Monoclinic Ba3Sc2ZrS7O2 from first principles

This crystal was derived from Ba3Sc2ZrO9 (P-3m1) by replacing 77.8% of the O by S in an ordered pattern.

Method
Structure relaxed by r2SCAN in our DFT code. Relaxed separately: the hybrid HSE06 (our DFT code) and PBEsol (our DFT code).

Computing times, on virtual CPUs of a shared AMD EPYC server
Method | k-points | One run
r2SCAN (our DFT code) | 6×6×5 | 3.2 min on 2 CPUs
PBEsol (our DFT code) | 6×6×5 | 2 min on 1 CPU
MS-PBEl (VASP) | 6×6×5 | not given
r2SCAN (our DFT code, second run) | 6×6×5 | 2 min on 1 CPU
HSE06 (our DFT code) | 6×6×5 | 3.9 min on 8 CPUs
One run is the wall time to compute the 15-atom cell from scratch, at fixed geometry with those k-points, plus any analysis of its bands, orbitals and charges, which differs between methods.

A machine-learned potential finds that this structure, once disturbed, distorts and gains at least 37 meV per atom. The formation energy's elemental references include the S8 molecule. HSE06 tends to make a metal's bands too wide and its moments too large, so a GGA is often nearer to measurement. The density of states is a broadened average over interpolated bands, and can be 20% or more from the value at the Fermi level itself.

Structure
The crystal is monoclinic (C2/m). Its primitive cell in extended XYZ format, in Å:
15
Lattice="-0.3443 -5.8778 2.9678 0 6.2466 3.6065 -8.5348 -0.2435 0.4218" pbc="T T T"
S -0.172 -2.939 1.484
S 0 3.123 1.803
S -0.172 0.184 3.287
S -5.565 3.921 4.009
S -3.315 -3.795 2.987
S -5.565 0.814 2.216
S -3.315 -0.689 4.78
O -6.155 0.92 5.619
O -2.724 -0.795 1.377
Sc -6.907 1.797 4.1
Sc -1.972 -1.672 2.896
Zr -4.267 -0.122 0.211
Ba 0 0 0
Ba -2.818 2.226 3.358
Ba -6.061 -2.101 3.638

Properties
Property | Method and value
Formation energy (eV/atom) | r2SCAN gives −2.358, HSE06 gives −2.209, PBEsol gives −2.138
Volume per atom (Å³) | r2SCAN gives 22.53, HSE06 gives 22.41, PBEsol gives 21.67
Density of states within 0.4 eV of E_F (states/eV per atom) | r2SCAN gives 0.48, HSE06 gives 0.28, PBEsol gives 0.48

It has no band gap in r2SCAN, and the states at the Fermi level are mainly S p. It has none in HSE06 either.

Stability
At 0 K, r2SCAN finds it unstable, with imaginary vibration at the zone centre (down to 38i cm⁻¹).